Mo3RuPd2Si3 (P3m1)

This crystal was built from Mo3RuNi2Si3 (P3m1; itself made from NiSi2 by substitution) by replacing Ni by Pd.

Method
We optimised the atoms and lattice with plane-wave PBE in VASP, keeping the symmetry. For comparison we relaxed it with the machine-learned potential PET-OMat-S.

Computing times, on virtual CPUs of a shared server
Method | k-points | One run
PBE (VASP) | 9×9×3 | 2.8 min on 1 CPU
PET-OMat-S | n/a | under 1 s on 1 CPU
One run is the wall time to compute the 9-atom cell from scratch, at fixed geometry with those k-points, plus any analysis of its bands, orbitals and charges, which differs between methods.

The density of states is a broadened average over interpolated bands, and can be 20% or more from the value at the Fermi level itself.

Structure
The crystal is trigonal (P3m1). Its primitive cell in extended XYZ format, in Å:
9
Lattice="-2.0053 -3.4734 0 4.0107 0 0 0 0 10.8347" pbc="T T T"
Si 2.005 -1.158 6.122
Si 0 0 2.749
Si 2.005 -1.158 1.104
Pd 0 0 0.298
Pd 0 -2.316 6.987
Mo 0 -2.316 9.754
Mo 0 0 8.343
Mo 0 -2.316 4.403
Ru 2.005 -1.158 3.578

Properties
Property | PBE | PET-OMat-S
Formation energy (eV/atom) | 0.046 | 0.057
Volume per atom (Å³) | 16.77 | 16.75
Bulk modulus (GPa) | n/a | 169
Density of states at E_F (states/eV per atom) | 0.53 | n/a

It has no band gap in PBE.

Stability
At 0 K, PET-OMat-S finds no imaginary vibration in a supercell of 36 atoms. In PBE it is unstable against its elements.